Computed properties of AgCuAlGaSe4 (Pm)

This crystal was built from AgCuAl2Se4 (I-42m) by rearranging the Cu and Ag atoms into a pattern of space group Amm2, then replacing 50% of the Al by Ga in an ordered pattern.

Method
Structure relaxed by r2SCAN in our DFT code. Relaxed separately: the hybrid HSE06 (VASP), PBEsol (our DFT code) and the machine-learned potential PET-MAD-S 1.6.

Computing times, on virtual CPUs of a shared AMD EPYC server
Method | k-points | One run
r2SCAN (our DFT code) | 7×4×4 | 2.4 min on 1 CPU
r2SCAN (VASP) | 7×4×4 | not given
PBEsol (our DFT code) | 7×4×4 | 86 s on 1 CPU
revTPSS (VASP) | 7×4×4 | not given
TASK (VASP) | 7×4×4 | not given
B1WC (VASP) | 4×2×2 | not given
HSE06 (VASP) | 4×2×2 | not given
PET-MAD-S 1.6 | n/a | under 1 s on 1 CPU
One run is the wall time to compute the 8-atom cell from scratch, at fixed geometry with those k-points, plus any analysis of its bands, orbitals and charges, which differs between methods. Semilocal runs correct the energies, forces and stresses of B1WC (VASP) and HSE06 (VASP) for a coarse k-mesh, and a single run's time leaves them out.

The HSE06 k-mesh is coarse, which can put its gap about 0.05 eV off.

Structure
The crystal is monoclinic (Pm). Its primitive cell in POSCAR format:
AgCuAlGaSe4
1.0
-2.7869 -2.7869 0
-2.8068 2.8068 -5.9266
2.8101 -2.8101 -5.9297
Ga Al Cu Ag Se
1 1 1 1 4
Direct
0.5 0.5016 0.9961
0.5 0.9999 0.5013
0 0.4931 0.4948
0 0.0055 0.0109
0 0.3937 0.8616
0 0.8661 0.3992
0.5 0.8671 0.8635
0.5 0.373 0.3727

Al has 4 Se at 2.39 to 2.46 Å; Ga has 4 Se at 2.41 to 2.49 Å; Cu has 4 Se at 2.44 to 2.48 Å.

Stability
At 0 K, PBEsol finds no imaginary vibration at the zone centre.

Properties
Band gap (eV): r2SCAN gives 0.38, HSE06 gives 1.15, PBEsol gives 0.03
Formation energy (eV/atom): r2SCAN gives −0.608, HSE06 gives −0.663, PBEsol gives −0.473, PET-MAD-S 1.6 gives −0.620
Volume per atom (Å³): r2SCAN gives 23.20, HSE06 gives 23.47, PBEsol gives 22.77, PET-MAD-S 1.6 gives 23.20
Bulk modulus (GPa): r2SCAN gives 64, PBEsol gives 65, PET-MAD-S 1.6 gives 61
Harmonic-mean electron mass (m_e): r2SCAN gives 0.099, HSE06 gives 0.140
Harmonic-mean hole mass (m_e): r2SCAN gives 0.27, HSE06 gives 0.35

In r2SCAN the gap is direct; the valence edge is mainly Se p and Cu d.